Relaxed structures: Na2HgSnSSe3

In Na2HgSnSSe3, a fraction x of the Na atoms was replaced by Cu. Every composition used one cell of 8 atoms with 2 of these sites, and the atoms and the lattice relaxed.

Na2HgSnSSe3 (Cm), relaxed in r2SCAN (our DFT code):
{"group": "Cm", "cell": {"a": 8.328, "b": 8.452, "c": 7.853, "beta": 120.57}, "sites": [["Hg", "2a", 0.0031, 0.5, 0.5164], ["Na", "4b", 0.0099, 0.2361, 0.0011], ["S", "2a", 0.3683, 0.5, 0.7266], ["Se", "2a", 0.3497, 0, 0.7465], ["Se", "4b", 0.3965, 0.2607, 0.2869], ["Sn", "2a", 0.4973, 0.5, 0.5126]]}

Na2HgSnSSe3 (Cm), relaxed in HSE06 (our DFT code):
{"group": "Cm", "cell": {"a": 8.339, "b": 8.466, "c": 7.91, "beta": 120.99}, "sites": [["Hg", "2a", 0.0068, 0.5, 0.5154], ["Na", "4b", 0.005, 0.2366, 0.0015], ["S", "2a", 0.3716, 0.5, 0.7256], ["Se", "2a", 0.3528, 0, 0.7427], ["Se", "4b", 0.3951, 0.261, 0.289], ["Sn", "2a", 0.4996, 0.5, 0.5133]]}

Na2HgSnSSe3 (Cm), relaxed in HISS+SOC (our DFT code):
{"group": "Cm", "cell": {"a": 8.251, "b": 8.38, "c": 7.895, "beta": 120.73}, "sites": [["Hg", "2a", 0.0082, 0.5, 0.5155], ["Na", "4b", 0.0042, 0.2366, 0.0015], ["S", "2a", 0.3704, 0.5, 0.7238], ["Se", "2a", 0.3528, 0, 0.7403], ["Se", "4b", 0.3956, 0.2603, 0.2911], ["Sn", "2a", 0.4999, 0.5, 0.5133]]}

NaCuHgSnSSe3 (P1), relaxed in PBEsol (our DFT code):
8
Lattice="4.2187 -4.2935 -0.0674 4.1585 4.2348 0.0309 -4.1648 0.1054 5.8382" pbc="T T T"
Na 4.145 2.3 0.046
Se 4.316 -0.23 1.213
S -0.049 0.302 1.434
Hg 2.161 -0.01 2.784
Sn 2.127 4.274 2.876
Se 1.893 -2.203 4.304
Se 2.286 2.174 4.356
Cu 0.005 -2.16 5.788

NaCuHgSnSSe3 (P1), relaxed in LDA (GPAW):
8
Lattice="4.1687 -4.2427 -0.0696 4.1055 4.1811 0.0323 -4.1144 0.1092 5.7707" pbc="T T T"
Na 4.093 2.279 0.049
Se 4.264 -0.214 1.183
S -0.046 0.297 1.414
Hg 2.136 -0.018 2.749
Sn 2.097 4.216 2.846
Se 1.881 -2.18 4.265
Se 2.242 2.138 4.315
Cu 0.004 -2.122 5.715

NaCuHgSnSSe3 (P1), relaxed in HSE06 (our DFT code):
8
Lattice="4.2107 -4.2651 -0.0525 4.1715 4.2274 0.0269 -4.1589 0.08 6.0091" pbc="T T T"
Cu 4.182 -2.25 -0.032
Na 4.164 2.275 0.015
Se 4.325 -0.195 1.332
S -0.077 0.247 1.5
Hg 2.138 0.005 2.894
Sn 6.348 -0.006 2.892
Se 1.931 -2.213 4.4
Se 2.294 2.202 4.443

NaCuHgSnSSe3 (P1), relaxed in HISS+SOC (our DFT code):
8
Lattice="4.166 -4.2225 -0.0577 4.1252 4.1832 0.0308 -4.1146 0.0864 6.0192" pbc="T T T"
Cu 4.138 -2.228 -0.037
Na 4.121 2.262 0.017
Se 4.274 -0.185 1.35
S -0.073 0.244 1.523
Hg 2.112 0.004 2.894
Sn 6.277 -0.007 2.898
Se 1.918 -2.187 4.388
Se 2.263 2.173 4.434

Cu2HgSnSSe3 (Cm), relaxed in LDA (GPAW):
{"group": "Cm", "cell": {"a": 8.032, "b": 8.043, "c": 6.867, "beta": 125.46}, "sites": [["Cu", "4b", 0.0004, 0.2362, 0.9999], ["Hg", "2a", 0.0125, 0.5, 0.5191], ["S", "2a", 0.4017, 0.5, 0.7924], ["Se", "2a", 0.3927, 0, 0.8037], ["Se", "4b", 0.3612, 0.2546, 0.2241], ["Sn", "2a", 0.0011, 0, 0.5149]]}

Cu2HgSnSSe3 (Cm), relaxed in HISS+SOC (our DFT code):
{"group": "Cm", "cell": {"a": 8.137, "b": 8.174, "c": 6.964, "beta": 125.41}, "sites": [["Cu", "4b", 0.0001, 0.2355, 0.9996], ["Hg", "2a", 0.0102, 0.5, 0.5173], ["S", "2a", 0.3971, 0.5, 0.7765], ["Se", "2a", 0.3841, 0, 0.7916], ["Se", "4b", 0.3686, 0.2578, 0.2391], ["Sn", "2a", 0.0025, 0, 0.5154]]}
